Relaxed structures: Ca3PCl3

In Ca3PCl3, every Ca atom was replaced by Mg or Sr. Each began in the structure of Ca3PCl3, and the atoms and the lattice relaxed within its symmetry.

Sr3PCl3 (Pm-3m), held on the lattice of Ca3PCl3, relaxed in PBEsol (VASP):
{"group": "Pm-3m", "cell": {"a": 5.626}, "sites": [["Cl", "3d", 0, 0, 0.5], ["P", "1b", 0.5, 0.5, 0.5], ["Sr", "3c", 0, 0.5, 0.5]]}
